Crystal record: CuAlBr4 (Cmmm)

CuAlBr4 was derived from CuAlF4 (Cmmm; itself made from FeF2 by substitution) by replacing F by Br.

Method
GPAW relaxed the cell in PBE+D3(BJ), with GPAW's PBE PAW data sets, plane waves to 600 eV, Gaussian smearing of 0.1 eV, D3(BJ) dispersion. That geometry also served for the hybrid HSE06 (VASP) and PBE+D4+U (VASP; U = 4 eV on Cu d).

Computing times, on virtual CPUs of a shared server
Method | k-points | One run
PBE+D3(BJ) (GPAW) | 4×4×7 | 72 s on 2 CPUs
PBE+D4+U (VASP) | 4×4×7 | not given
r2SCAN+rVV10 (VASP) | 4×4×7 | not given
HSE06 (VASP) | 2×2×4 | not given
One run is the wall time to compute the 6-atom cell from scratch, at fixed geometry with those k-points, plus any analysis of its bands, orbitals and charges, which differs between methods.

A machine-learned potential finds that this structure, once disturbed, distorts and gains at least 7 meV per atom. The formation energy's elemental references include the Br2 molecule.

Structure
The crystal is orthorhombic (Cmmm). Its primitive cell in JSON:
{"lattice_angstrom": [[4.1869, -4.7306, 0.0], [4.1869, 4.7306, 0.0], [0.0, 0.0, 3.7275]], "species": ["Br", "Br", "Br", "Br", "Al", "Cu"], "fractional": [[0.3158, 0.6842, 0.0], [0.2017, 0.2017, 0.5], [0.6842, 0.3158, 0.0], [0.7983, 0.7983, 0.5], [0.5, 0.5, 0.5], [0.0, 0.0, 0.0]]}

Al has 6 Br at 2.50 to 2.55 Å; Cu has 6 Br at 2.52 to 2.99 Å.

Properties
Method | Band gap (eV) | Formation energy (eV/atom) | Volume per atom (Å³) | Harmonic-mean electron mass (m_e)
PBE+D3(BJ) | 0.44 | −0.905 | 24.61 | 0.296
HSE06 | 1.80 | n/a | n/a | n/a
PBE+D4+U | 0.94 | n/a | n/a | 0.279

In PBE+D3(BJ) the gap is indirect; the valence edge is mainly Cu d and Br p.

Experiment
A sample of this composition has been made, with a cell that fits P-42c (Martin et al., 1998).